Computed properties of TiCrN2 (Imma)

This crystal was modelled from TiCrN2 (P4/mmm; itself made from TiN by substitution) by rearranging the Ti and Cr atoms into a pattern of space group Imma.

Quantum ESPRESSO relaxed the cell in PBEsol, with GBRV 1.5 ultrasoft PBEsol pseudopotentials, cutoffs of 40 Ry for the orbitals and 320 Ry for the density, and Gaussian smearing of 0.1 eV. That geometry also served for LDA (VASP). A copy was also relaxed with the machine-learned potential PET-OMat-S.

Computing times, on virtual CPUs of a shared server
Method | k-points | One run
PBEsol (Quantum ESPRESSO) | 8×8×8 | 7.3 min on 16 CPUs
LDA (VASP) | 8×8×8 | not given
PET-OMat-S | n/a | under 1 s on 1 CPU
One run is the wall time to compute the 16-atom cell from scratch, at fixed geometry with those k-points, plus any analysis of its bands, orbitals and charges, which differs between methods.

The spins were started parallel, and another order may lie lower.

The crystal is orthorhombic (Imma). Its primitive cell in extended XYZ format, in Å:
16
Lattice="2.9039 2.9582 4.1434 -2.9027 2.9027 -4.105 -2.9582 -2.9039 4.1434" pbc="T T T"
N -0.025 0.002 2.072
N -2.923 -0.008 2.121
N -0.029 0.052 6.215
N -0.034 2.965 2.061
N -1.503 -1.428 4.128
N -1.453 1.476 0.019
N -1.454 4.385 0.053
N -1.504 1.48 4.163
Ti 0 0 0
Ti -2.93 -0.001 0.019
Ti -0.027 0.027 4.143
Ti 1.452 1.479 2.072
Cr 0.001 2.93 0.019
Cr -1.478 1.478 2.091
Cr -1.479 -1.452 2.072
Cr -1.451 1.451 -2.052

Property | Method and value
Formation energy (eV/atom) | PBEsol gives −1.260, PET-OMat-S gives −1.104
Spin moment per atom (μB) | PBEsol gives 0.54, LDA gives 0.50
Volume per atom (Å³) | PBEsol gives 8.89, PET-OMat-S gives 9.19
Bulk modulus (GPa) | PET-OMat-S gives 215

It has no band gap in PBEsol, and the states at the Fermi level are mainly Cr d and Ti d.

At 0 K, PET-OMat-S finds it unstable, with imaginary vibration at the zone centre (down to 45i cm⁻¹). In PBEsol another ordering, of space group R-3m, lies 11 meV/atom lower.